La4Au2CuAgO8 (C2/m)

La4Au2CuAgO8 was derived from La2AuCuO4 (P2/m; itself made from LaCuO2 by substitution) by replacing 50% of the Cu by Ag in an ordered pattern.

Structure relaxed by PBEsol in the program VASP. Also run on that structure: the hybrid HSE06 (VASP). Relaxed separately: local-orbital PBE+U (SIESTA; U = 4.5 eV on Cu 3d).

Computing times, on virtual CPUs of a shared server
Method | k-points | One run
PBEsol (VASP) | 4×4×4 | not given
PBE+U (SIESTA) | 4×4×4 | 2.7 min on 4 CPUs
r2SCAN (VASP) | 4×4×4 | not given
HSE06 (VASP) | 2×2×2 | not given
One run is the wall time to compute the 16-atom cell from scratch, at fixed geometry with those k-points, plus any analysis of its bands, orbitals and charges, which differs between methods.

The HSE06 k-mesh misses a band edge, which was reached by a step of 0.09 eV along the PBEsol bands.

The crystal is monoclinic (C2/m). Its primitive cell in POSCAR format:
La4Au2CuAgO8
1.0
-6.2707 3.8302 -0.0921
-6.2707 -3.8302 -0.0921
3.8362 0 6.2575
O Ag Cu La Au
8 1 1 4 2
Direct
0.1145 0.1145 0.8874
0.6033 0.6033 0.8952
0.8855 0.8855 0.1126
0.3967 0.3967 0.1048
0.1142 0.6112 0.3876
0.6112 0.1142 0.3876
0.3888 0.8858 0.6124
0.8858 0.3888 0.6124
0 0 0
0.5 0.5 0
0 0 0.5
0.5 0.5 0.5
0 0.5 0
0.5 0 0
0.5 0 0.5
0 0.5 0.5

La has 6 O at 2.39 to 2.48 Å.

At 0 K, the machine-learned potential MACE-MPA-0 finds no imaginary vibration at the zone centre.

Property | Method and value
Band gap (eV) | PBEsol gives 1.80, HSE06 gives 3.18, PBE+U gives 2.48
Formation energy (eV/atom) | PBEsol gives −2.262
Volume per atom (Å³) | PBEsol gives 18.62, PBE+U gives 19.65
Harmonic-mean electron mass (m_e) | PBEsol gives 0.481, PBE+U gives 0.545

In PBEsol the gap is direct in this ordered cell; the valence edge is mainly Cu d and O p; the conduction edge is mainly La d and Au p.